Crystal record: VAu3Cu2 (P4/mmm)

This crystal was derived from VPd3Cu2 (P4/mmm) by replacing Pd by Au.

We optimised the atoms and lattice with plane-wave PBEsol in our DFT code, keeping the symmetry. For comparison we relaxed it with the hybrid HSE06 (our DFT code).

Computing times, on virtual CPUs of a shared AMD EPYC server
Method | k-points | One run
PBEsol (our DFT code) | 13×13×4 | 32 s on 1 CPU
r2SCAN (our DFT code) | 13×13×4 | 37 s on 1 CPU
HSE06 (our DFT code) | 11×11×3 | 34 s on 6 CPUs
HISS+SOC (our DFT code) | 11×11×3 | 1.9 min on 16 CPUs
One run is the wall time to compute the 6-atom cell from scratch, at fixed geometry with those k-points, plus any analysis of its bands, orbitals and charges, which differs between methods.

The properties listed below are for a state without spin. A further run found that under PBEsol a magnetic state lies lower, so the missing moment comes from the set-up and isn't that functional's prediction. Bulk VAu3Cu2 was computed without spin, since parallel spins gain little or nothing in it. At its relaxed geometry under PBEsol, an antiparallel start keeps its moments and ends about 20 meV per magnetic atom lower, so the moment, gap and stability given are not the ground state's. The plasma energy is the unscreened one, from the bands' slopes on the Fermi surface, which was sampled on a fine grid of its own, and not on the k-mesh. It is not the plasmon's energy, which is shifted by transitions between bands. Among metals that have been measured, Drude fits to optical data mostly come within 10% of such values for simple and noble metals. They are up to about 40% lower for transition metals and their compounds, and lower still for strongly correlated ones. The mean over directions is a root mean square. Spin-orbit coupling can matter with Au: in tests on metals with 5d elements, it lowered the plasma energy by 5% typically and 17% at most. The product ρλ of resistivity and mean free path follows from the Fermi surface alone, which was sampled on a fine grid of its own, and not on the k-mesh. It assumes one mean free path λ for all electrons, and gives neither ρ nor λ by itself. The smaller it is, the less resistivity a thin film's or wire's surfaces add. As a guide to real films it is rough: among metals that have been measured, fits to resistivity against thickness match it for some, and are larger for most, at times tenfold. The mean over directions is a harmonic one, and can be far from the value in any one direction: here the values in the basal plane and along c differ by a factor of up to 1.5. Spin-orbit coupling can matter with Au: in tests on W and Pt, it raised ρλ by 10 to 25%. HSE06 tends to make a metal's bands too wide and its moments too large, so a GGA is often nearer to measurement.

Formation energy (eV/atom): PBEsol gives −0.028, HSE06 gives −0.007
Volume per atom (Å³): PBEsol gives 14.44, HSE06 gives 14.90
Drude plasma energy (mean over directions), in eV: PBEsol gives 5.38
Resistivity times mean free path, ρλ (mean over directions), in 10⁻¹⁶ Ω m²: PBEsol gives 8.73

It has no band gap in PBEsol. It has none in HSE06 or HISS+SOC either.

At 0 K, PBEsol finds an imaginary vibration in a supercell of 300 atoms, which may only come from too few k-points, though PBEsol in the program VASP finds no imaginary vibration at the zone centre.

The crystal is tetragonal (P4/mmm). Its primitive cell in POSCAR format:
VAu3Cu2
1.0
2.7753 0 0
0 2.7753 0
0 0 11.2454
V Cu Au
1 2 3
Direct
0 0 0
0 0 0.3364
0 0 0.6636
0.5 0.5 0.5
0.5 0.5 0.17
0.5 0.5 0.83